Relaxed structures: SnCu

Films of SnCu with (10-10) faces were cut to different thicknesses. Each has the bulk's composition, and bare surfaces. The in-plane lattice was held at the bulk's, and all atoms relaxed.

The (10-10) surface of SnCu (P63/mmc), 7.1 Å film, relaxed in PBEsol:
8
Lattice="4.1226 0 0 0 4.9675 0 0 0 18.9536" pbc="T T F"
Sn 0 1.242 6.798
Cu 2.061 0.01 7.782
Cu 2.061 2.473 7.782
Sn 0 3.726 8.751
Sn 2.061 1.242 10.203
Cu 0 2.494 11.172
Cu 0 4.957 11.172
Sn 2.061 3.726 12.156

The (10-10) surface of SnCu (P63/mmc), 14.3 Å film, relaxed in PBEsol:
16
Lattice="4.1226 0 0 0 4.9675 0 0 0 26.098" pbc="T T F"
Sn 0 1.242 6.709
Cu 2.061 2.485 7.765
Cu 2.061 4.966 7.765
Sn 0 3.726 8.824
Sn 2.061 1.242 10.119
Cu 0 2.495 11.264
Cu 0 4.956 11.264
Sn 2.061 3.726 12.463
Sn 0 1.242 13.635
Cu 2.061 0.011 14.834
Cu 2.061 2.473 14.834
Sn 0 3.726 15.979
Sn 2.061 1.242 17.274
Cu 0 0.001 18.333
Cu 0 2.483 18.333
Sn 2.061 3.726 19.389
